Relaxed structures: LaNi6Ge4

In LaNi6Ge4, one Ge atom in 12 (9-fold site) was replaced by Zn, As or In. All runs used one cell of 33 atoms, in which the atoms and the lattice relaxed.

LaNi6Ge4 (P-6m2), relaxed in SOGGA (VASP):
{"group": "P-6m2", "cell": {"a": 6.735, "c": 3.814}, "sites": [["Ge", "1c", "1/3", "2/3", 0], ["Ge", "3k", 0.3929, 0.1964, 0.5], ["La", "1a", 0, 0, 0], ["Ni", "3j", 0.5372, 0.0744, 0], ["Ni", "3k", 0.2077, 0.4153, 0.5]]}

Zn substituting for Ge (9-fold site) in LaNi6Ge4 (P-6m2), 1 in 12, relaxed in r2SCAN (our DFT code):
{"group": "R32", "cell": {"a": 11.763, "c": 11.554}, "sites": [["Ge", "6c", 0, 0, 0.1655], ["Ge", "9d", 0, 0.4691, 0], ["Ge", "18f", 0.0005, 0.4701, 0.3334], ["La", "9e", 0, 0.6681, 0.5], ["Ni", "9d", 0, 0.8745, 0], ["Ni", "9e", 0, 0.2078, 0.5], ["Ni", "18f", 0.0005, 0.8746, 0.3304], ["Ni", "18f", 0.0011, 0.2038, 0.8333], ["Zn", "3b", 0, 0, 0.5]]}

Zn substituting for Ge (9-fold site) in LaNi6Ge4 (P-6m2), 1 in 12, relaxed in PBEsol (our DFT code):
{"group": "R32", "cell": {"a": 11.709, "c": 11.47}, "sites": [["Ge", "6c", 0, 0, 0.1656], ["Ge", "9d", 0, 0.4698, 0], ["Ge", "18f", 0.0005, 0.4707, 0.3333], ["La", "9e", 0, 0.668, 0.5], ["Ni", "9d", 0, 0.8741, 0], ["Ni", "9e", 0, 0.2074, 0.5], ["Ni", "18f", 0.0005, 0.8742, 0.3305], ["Ni", "18f", 0.001, 0.2038, 0.8333], ["Zn", "3b", 0, 0, 0.5]]}

Zn substituting for Ge (9-fold site) in LaNi6Ge4 (P-6m2), 1 in 12, relaxed in SOGGA (VASP):
{"group": "R32", "cell": {"a": 11.669, "c": 11.438}, "sites": [["Ge", "6c", 0, 0, 0.1655], ["Ge", "9d", 0, 0.4696, 0], ["Ge", "18f", 0.0004, 0.4705, 0.3333], ["La", "9e", 0, 0.6679, 0.5], ["Ni", "9d", 0, 0.8742, 0], ["Ni", "9e", 0, 0.2072, 0.5], ["Ni", "18f", 0.0004, 0.8743, 0.3305], ["Ni", "18f", 0.001, 0.2037, 0.8333], ["Zn", "3b", 0, 0, 0.5]]}

As substituting for Ge (9-fold site) in LaNi6Ge4 (P-6m2), 1 in 12, relaxed in r2SCAN (our DFT code):
{"group": "R32", "cell": {"a": 11.756, "c": 11.575}, "sites": [["As", "3a", 0, 0, 0], ["Ge", "6c", 0, 0, 0.333], ["Ge", "9e", 0, 0.4701, 0.5], ["Ge", "18f", 0.0002, 0.4698, 0.1668], ["La", "9d", 0, 0.6656, 0], ["Ni", "9d", 0, 0.2028, 0], ["Ni", "9e", 0, 0.8746, 0.5], ["Ni", "18f", 0.0001, 0.8744, 0.1662], ["Ni", "18f", 0.0006, 0.205, 0.6666]]}

As substituting for Ge (9-fold site) in LaNi6Ge4 (P-6m2), 1 in 12, relaxed in PBEsol (our DFT code):
{"group": "R32", "cell": {"a": 11.702, "c": 11.487}, "sites": [["As", "3a", 0, 0, 0], ["Ge", "6c", 0, 0, 0.3329], ["Ge", "9e", 0, 0.4707, 0.5], ["Ge", "18f", 0.0002, 0.4704, 0.1668], ["La", "9d", 0, 0.6656, 0], ["Ni", "9d", 0, 0.2025, 0], ["Ni", "9e", 0, 0.8743, 0.5], ["Ni", "18f", 0.0001, 0.8741, 0.1659], ["Ni", "18f", 0.0006, 0.2048, 0.6666]]}

As substituting for Ge (9-fold site) in LaNi6Ge4 (P-6m2), 1 in 12, relaxed in SOGGA (VASP):
{"group": "R32", "cell": {"a": 11.664, "c": 11.45}, "sites": [["As", "3b", 0, 0, 0.5], ["Ge", "6c", 0, 0, 0.1671], ["Ge", "9d", 0, 0.4705, 0], ["Ge", "18f", 0.0002, 0.4702, 0.6667], ["La", "9e", 0, 0.6657, 0.5], ["Ni", "9d", 0, 0.8744, 0], ["Ni", "9e", 0, 0.2024, 0.5], ["Ni", "18f", 0.0001, 0.8743, 0.6658], ["Ni", "18f", 0.0006, 0.2046, 0.1666]]}

In substituting for Ge (9-fold site) in LaNi6Ge4 (P-6m2), 1 in 12, relaxed in r2SCAN (our DFT code):
{"group": "R32", "cell": {"a": 11.81, "c": 11.677}, "sites": [["Ge", "6c", 0, 0, 0.162], ["Ge", "9d", 0, 0.4686, 0], ["Ge", "18f", 0, 0.4704, 0.3346], ["In", "3b", 0, 0, 0.5], ["La", "9e", 0, 0.6703, 0.5], ["Ni", "9d", 0, 0.8741, 0], ["Ni", "9e", 0, 0.2172, 0.5], ["Ni", "18f", 0.0007, 0.8723, 0.321], ["Ni", "18f", 0.003, 0.2044, 0.8345]]}

In substituting for Ge (9-fold site) in LaNi6Ge4 (P-6m2), 1 in 12, relaxed in PBEsol (our DFT code):
{"group": "R32", "cell": {"a": 11.754, "c": 11.59}, "sites": [["Ge", "6c", 0, 0, 0.338], ["Ge", "9e", 0, 0.4693, 0.5], ["Ge", "18f", 0, 0.471, 0.1656], ["In", "3a", 0, 0, 0], ["La", "9d", 0, 0.6701, 0], ["Ni", "9d", 0, 0.2163, 0], ["Ni", "9e", 0, 0.8736, 0.5], ["Ni", "18f", 0.0006, 0.872, 0.8212], ["Ni", "18f", 0.0027, 0.2043, 0.3344]]}

In substituting for Ge (9-fold site) in LaNi6Ge4 (P-6m2), 1 in 12, relaxed in SOGGA (VASP):
{"group": "R32", "cell": {"a": 11.713, "c": 11.557}, "sites": [["Ge", "6c", 0, 0, 0.162], ["Ge", "9d", 0, 0.4691, 0], ["Ge", "18f", 0.0001, 0.4707, 0.6656], ["In", "3b", 0, 0, 0.5], ["La", "9e", 0, 0.67, 0.5], ["Ni", "9d", 0, 0.8737, 0], ["Ni", "9e", 0, 0.2159, 0.5], ["Ni", "18f", 0.0006, 0.8721, 0.3214], ["Ni", "18f", 0.0025, 0.2041, 0.8343]]}
